Relaxed structures: Zr3CAs

Films of Zr3CAs with (110) faces were cut to different thicknesses. Each has the bulk's composition, and bare surfaces. Indices refer to the conventional cell of the ordered crystal (Cmcm). The in-plane lattice was held at the bulk's, and all atoms relaxed.

Zr3CAs (Cmcm), relaxed in r2SCAN+rVV10:
{"group": "Cmcm", "cell": {"a": 3.509, "b": 11.152, "c": 8.766}, "sites": [["As", "4c", 0, 0.2526, 0.25], ["C", "4a", 0, 0, 0], ["Zr", "4c", 0, 0.0597, 0.75], ["Zr", "8f", 0, 0.3691, 0.5547]]}

The (110) surface of Zr3CAs (Cmcm), 6.6 Å film, relaxed in r2SCAN:
20
Lattice="8.7816 0 0 0 5.8657 0 0 0 18.7787" pbc="T T F"
Zr 0.353 0.653 6.61
Zr 4.038 0.653 6.61
As 6.586 1.82 6.644
Zr 2.195 4.295 7.607
C 4.424 4.852 7.811
C 8.748 4.852 7.811
Zr 6.586 5.447 8.213
As 2.195 1.627 8.334
Zr 4.897 2.848 8.783
Zr 8.276 2.848 8.783
Zr 0.506 5.702 9.995
Zr 3.885 5.702 9.995
As 6.586 1.058 10.444
Zr 2.195 3.103 10.566
C 0.034 3.698 10.968
C 4.357 3.698 10.968
Zr 6.586 4.256 11.171
As 2.195 0.865 12.135
Zr 4.744 2.031 12.169
Zr 8.428 2.031 12.169

The (110) surface of Zr3CAs (Cmcm), 6.6 Å film, relaxed in PBEsol:
20
Lattice="8.7215 0 0 0 5.799 0 0 0 18.7787" pbc="T T F"
Zr 0.352 0.678 6.641
Zr 4.009 0.678 6.641
As 6.541 1.832 6.685
Zr 2.18 4.239 7.614
C 4.391 4.796 7.823
C 8.691 4.796 7.823
Zr 6.541 5.379 8.207
As 2.18 1.59 8.364
Zr 4.857 2.809 8.805
Zr 8.225 2.809 8.805
Zr 0.497 5.644 9.974
Zr 3.864 5.644 9.974
As 6.541 1.064 10.415
Zr 2.18 3.074 10.571
C 0.03 3.657 10.956
C 4.331 3.657 10.956
Zr 6.541 4.214 11.164
As 2.18 0.822 12.094
Zr 4.713 1.976 12.137
Zr 8.369 1.976 12.137

The (110) surface of Zr3CAs (Cmcm), 10.0 Å film, relaxed in r2SCAN:
30
Lattice="8.7816 0 0 0 5.8657 0 0 0 22.1023" pbc="T T F"
Zr 0.404 0.709 6.64
Zr 3.987 0.709 6.64
As 6.586 1.871 6.653
Zr 2.195 4.244 7.547
C 0.001 4.832 7.752
C 4.39 4.832 7.752
Zr 6.586 5.401 8.04
As 2.195 1.696 8.436
Zr 4.885 2.856 8.876
Zr 8.287 2.856 8.876
Zr 0.473 5.666 9.866
Zr 3.918 5.666 9.866
As 6.586 1.045 10.229
Zr 2.195 3.118 10.828
C 0 3.745 11.051
C 4.391 3.745 11.051
Zr 6.586 4.372 11.274
As 2.195 0.579 11.873
Zr 4.864 1.824 12.236
Zr 8.308 1.824 12.236
Zr 0.494 4.634 13.227
Zr 3.897 4.634 13.227
As 6.586 5.794 13.667
Zr 2.195 2.088 14.062
C 4.392 2.658 14.35
C 8.78 2.658 14.35
Zr 6.586 3.246 14.555
As 2.195 5.619 15.449
Zr 4.794 0.915 15.462
Zr 8.378 0.915 15.462

The (110) surface of Zr3CAs (Cmcm), 10.0 Å film, relaxed in PBEsol:
30
Lattice="8.7215 0 0 0 5.799 0 0 0 22.1023" pbc="T T F"
Zr 0.411 0.742 6.691
Zr 3.949 0.742 6.691
As 6.541 1.895 6.727
Zr 2.18 4.194 7.578
C 0.003 4.782 7.777
C 4.358 4.782 7.777
Zr 6.541 5.337 8.05
As 2.18 1.668 8.493
Zr 4.847 2.827 8.904
Zr 8.235 2.827 8.904
Zr 0.473 5.61 9.876
Zr 3.888 5.61 9.876
As 6.541 1.039 10.232
Zr 2.18 3.096 10.84
C 0 3.702 11.051
C 4.361 3.702 11.051
Zr 6.541 4.309 11.262
As 2.18 0.567 11.87
Zr 4.834 1.795 12.226
Zr 8.248 1.795 12.226
Zr 0.486 4.577 13.199
Zr 3.875 4.577 13.199
As 6.541 5.737 13.609
Zr 2.18 2.068 14.052
C 4.363 2.623 14.325
C 8.719 2.623 14.325
Zr 6.541 3.211 14.525
Zr 4.772 0.864 15.411
Zr 8.31 0.864 15.411
As 2.18 5.509 15.375

The (110) surface of Zr3CAs (Cmcm), 13.3 Å film, relaxed in r2SCAN:
40
Lattice="8.7816 0 0 0 5.8657 0 0 0 25.4259" pbc="T T F"
Zr 0.408 0.71 6.623
Zr 3.983 0.71 6.623
As 6.586 1.859 6.635
Zr 2.195 4.241 7.515
C 0.002 4.835 7.742
C 4.389 4.835 7.742
Zr 6.586 5.404 8.028
As 2.195 1.696 8.422
Zr 4.878 2.852 8.855
Zr 8.294 2.852 8.855
Zr 0.484 5.662 9.855
Zr 3.907 5.662 9.855
As 6.586 1.07 10.223
Zr 2.195 3.096 10.812
C 0.009 3.729 11.027
C 4.382 3.729 11.027
Zr 6.586 4.349 11.228
As 2.195 0.609 11.894
Zr 4.872 1.821 12.288
Zr 8.3 1.821 12.288
Zr 0.482 4.609 13.138
Zr 3.909 4.609 13.138
As 6.586 5.821 13.532
Zr 2.195 2.08 14.198
C 4.4 2.701 14.399
C 8.772 2.701 14.399
Zr 6.586 3.333 14.613
As 2.195 5.359 15.202
Zr 4.874 0.768 15.571
Zr 8.298 0.768 15.571
Zr 0.487 3.578 16.571
Zr 3.903 3.578 16.571
As 6.586 4.733 17.004
Zr 2.195 1.025 17.398
C 4.393 1.595 17.684
C 8.78 1.595 17.684
Zr 6.586 2.188 17.911
As 2.195 4.57 18.791
Zr 4.799 5.719 18.803
Zr 8.374 5.719 18.803

The (110) surface of Zr3CAs (Cmcm), 13.3 Å film, relaxed in PBEsol:
40
Lattice="8.7215 0 0 0 5.799 0 0 0 25.4259" pbc="T T F"
Zr 0.41 0.746 6.69
Zr 3.95 0.746 6.69
As 6.541 1.882 6.72
Zr 2.18 4.191 7.56
C 0.003 4.786 7.782
C 4.357 4.786 7.782
Zr 6.541 5.343 8.059
As 2.18 1.67 8.493
Zr 4.838 2.826 8.9
Zr 8.244 2.826 8.9
Zr 0.483 5.608 9.879
Zr 3.878 5.608 9.879
As 6.541 1.068 10.247
Zr 2.18 3.077 10.837
C 0.006 3.69 11.044
C 4.355 3.69 11.044
Zr 6.541 4.3 11.239
As 2.18 0.592 11.905
Zr 4.833 1.797 12.288
Zr 8.249 1.797 12.288
Zr 0.472 4.559 13.138
Zr 3.889 4.559 13.138
As 6.541 5.765 13.521
Zr 2.18 2.057 14.187
C 4.367 2.666 14.382
C 8.716 2.666 14.382
Zr 6.541 3.279 14.589
As 2.18 5.288 15.179
Zr 4.843 0.748 15.547
Zr 8.239 0.748 15.547
Zr 0.478 3.53 16.526
Zr 3.883 3.53 16.526
As 6.541 4.686 16.933
Zr 2.18 1.013 17.367
C 4.364 1.571 17.644
C 8.718 1.571 17.644
Zr 6.541 2.165 17.866
As 2.18 4.474 18.706
Zr 4.771 5.611 18.736
Zr 8.311 5.611 18.736

The (110) surface of Zr3CAs (Cmcm), 13.3 Å film, relaxed in r2SCAN+rVV10:
40
Lattice="8.7661 0 0 0 5.8449 0 0 0 25.4259" pbc="T T F"
Zr 0.41 0.721 6.627
Zr 3.973 0.721 6.627
As 6.575 1.872 6.654
Zr 2.192 4.227 7.519
C 0.003 4.824 7.747
C 4.38 4.824 7.747
Zr 6.575 5.387 8.033
As 2.192 1.69 8.437
Zr 4.867 2.843 8.865
Zr 8.282 2.843 8.865
Zr 0.483 5.649 9.859
Zr 3.9 5.649 9.859
As 6.575 1.071 10.228
Zr 2.192 3.089 10.818
C 0.009 3.718 11.03
C 4.374 3.718 11.03
Zr 6.575 4.335 11.229
As 2.192 0.604 11.896
Zr 4.862 1.811 12.288
Zr 8.287 1.811 12.288
Zr 0.479 4.595 13.138
Zr 3.904 4.595 13.138
As 6.575 5.802 13.53
Zr 2.192 2.072 14.197
C 4.392 2.689 14.396
C 8.757 2.689 14.396
Zr 6.575 3.318 14.608
As 2.192 5.336 15.198
Zr 4.866 0.758 15.567
Zr 8.283 0.758 15.567
Zr 0.484 3.563 16.561
Zr 3.899 3.563 16.561
As 6.575 4.717 16.989
Zr 2.192 1.019 17.393
C 4.386 1.583 17.679
C 8.763 1.583 17.679
Zr 6.575 2.18 17.907
As 2.192 4.535 18.772
Zr 4.793 5.686 18.799
Zr 8.356 5.686 18.799
